Relaxed structures: Nb2V3Mo2

Films of Nb2V3Mo2 with (10-11) faces were cut to different thicknesses. Each has the bulk's composition, and bare surfaces. Indices refer to the conventional cell of the ordered crystal (R-3m). The in-plane lattice was held at the bulk's, and all atoms relaxed.

The (10-11) surface of Nb2V3Mo2 (R-3m), 3.7 Å film, relaxed in r2SCAN (VASP):
7
Lattice="6.7791 -0.008 0 -1.4487 4.1964 0 0 0 16.1828" pbc="T T F"
Nb 2.202 0.76 6.77
Mo 4.953 4.058 7.094
V 4.449 1.536 7.954
V -0.003 2.347 8.091
V 2.325 3.151 8.229
Mo 1.82 0.628 9.088
Nb 4.572 3.927 9.413

The (10-11) surface of Nb2V3Mo2 (R-3m), 3.7 Å film, relaxed in PBEsol (VASP):
7
Lattice="6.7356 0.0003 0 -1.4343 4.1548 0 0 0 16.1828" pbc="T T F"
Nb 2.201 0.76 6.776
Mo 4.944 4.032 7.102
V 4.429 1.529 7.944
V 0 2.325 8.091
V 2.307 3.121 8.238
Mo 1.791 0.618 9.081
Nb 4.535 3.89 9.407

The (10-11) surface of Nb2V3Mo2 (R-3m), 7.5 Å film, relaxed in r2SCAN (VASP):
14
Lattice="6.7791 -0.008 0 -1.4487 4.1964 0 0 0 19.9103" pbc="T T F"
Nb 2.089 0.721 6.693
Mo 4.916 4.045 7.134
V 2.52 3.218 7.626
V 0.009 2.351 8.077
V 4.255 1.469 8.493
Mo 1.818 0.628 9.162
Nb 4.645 3.952 9.651
Nb 2.126 3.082 10.259
Mo -0.378 2.218 10.748
V 3.964 1.369 11.417
V 1.431 0.494 11.833
V 4.251 3.816 12.284
Mo 1.855 2.989 12.777
Nb -0.649 2.124 13.218

The (10-11) surface of Nb2V3Mo2 (R-3m), 7.5 Å film, relaxed in PBEsol (VASP):
14
Lattice="6.7356 0.0003 0 -1.4343 4.1548 0 0 0 19.9103" pbc="T T F"
Nb 2.093 0.722 6.718
Mo 4.897 4.016 7.162
V 2.498 3.187 7.647
V 0.009 2.328 8.088
V 4.231 1.461 8.511
Mo 1.804 0.623 9.177
Nb 4.618 3.919 9.659
Nb 2.118 3.056 10.252
Mo -0.369 2.197 10.733
V 3.939 1.36 11.4
V 1.425 0.492 11.823
V 4.238 3.788 12.263
Mo 1.839 2.96 12.748
Nb -0.658 2.098 13.192

The (10-11) surface of Nb2V3Mo2 (R-3m), 11.2 Å film, relaxed in r2SCAN (VASP):
21
Lattice="6.7791 -0.008 0 -1.4487 4.1964 0 0 0 23.6377" pbc="T T F"
Nb 2.069 0.714 6.693
Mo 4.882 4.034 7.133
V 2.496 3.21 7.623
V -0.012 2.344 8.067
V 4.239 1.463 8.473
Mo 1.799 0.621 9.151
Nb 4.648 3.953 9.649
Nb 2.121 3.08 10.237
Mo -0.406 2.208 10.75
V 3.983 1.375 11.28
V 1.443 0.498 11.819
V 4.234 3.81 12.357
Mo 1.844 2.985 12.888
Nb -0.683 2.112 13.401
Nb 3.568 1.232 13.989
Mo 1.087 0.375 14.486
V 3.978 3.722 15.165
V 1.45 2.849 15.571
V 5.721 1.975 16.014
Mo 3.335 1.151 16.505
Nb 0.817 0.282 16.945

The (10-11) surface of Nb2V3Mo2 (R-3m), 11.2 Å film, relaxed in PBEsol (VASP):
21
Lattice="6.7356 0.0003 0 -1.4343 4.1548 0 0 0 23.6377" pbc="T T F"
Nb 2.073 0.716 6.742
Mo 4.872 4.007 7.184
V 2.479 3.181 7.666
V -0.01 2.322 8.101
V 4.214 1.455 8.519
Mo 1.784 0.616 9.188
Nb 4.62 3.92 9.68
Nb 2.115 3.055 10.253
Mo -0.398 2.188 10.758
V 3.946 1.362 11.287
V 1.435 0.495 11.819
V 4.225 3.783 12.351
Mo 1.833 2.958 12.88
Nb -0.68 2.09 13.385
Nb 3.55 1.226 13.958
Mo 1.085 0.374 14.45
V 3.956 3.691 15.119
V 1.444 2.824 15.536
V 5.692 1.965 15.972
Mo 3.298 1.139 16.454
Nb 0.796 0.275 16.895
